Relaxed structures: Bi2Te3

One point defect at a time was put into a sheet of Bi2Te3: Te vacancy (3-fold site); Bi-on-Te antisite (3-fold site); Bi vacancy. The perfect cell has 35 atoms. Its lattice was held, and the atoms relaxed.

A neutral Te vacancy (3-fold site) in a sheet of Bi2Te3, 35-atom cell, relaxed in PBE:
34
Lattice="8.8585 7.6717 0 -11.0732 3.8359 0 0 0 20.5116" pbc="T T F"
Te -2.235 1.281 6.494
Te -8.85 5.095 6.494
Te -4.445 5.132 6.473
Te 0.012 5.131 6.494
Te 4.452 5.119 6.473
Te -2.222 8.928 6.473
Te 2.215 8.95 6.48
Bi -4.454 2.581 8.203
Bi 0 2.557 8.18
Bi -6.635 6.386 8.196
Bi -2.213 6.404 8.196
Bi 2.248 6.403 8.203
Bi 6.634 6.389 8.196
Bi -0.008 10.195 8.203
Te -2.23 3.838 10.234
Te 2.224 3.848 10.234
Te -2.209 11.494 10.234
Te -6.704 3.855 10.309
Te 0.013 7.61 10.309
Te -4.429 7.672 10.253
Te 4.476 7.714 10.309
Bi -2.1 1.344 12.275
Bi -0.001 4.982 12.275
Bi -4.443 5.118 12.347
Bi 4.439 5.125 12.347
Bi -8.973 5.182 12.275
Bi -2.211 8.937 12.347
Bi 2.215 8.95 12.357
Te -4.361 2.544 14.007
Te -2.171 6.343 14.009
Te 2.169 6.341 14.007
Te -6.709 6.381 14.009
Te 6.666 6.456 14.009
Te -0.023 10.294 14.007
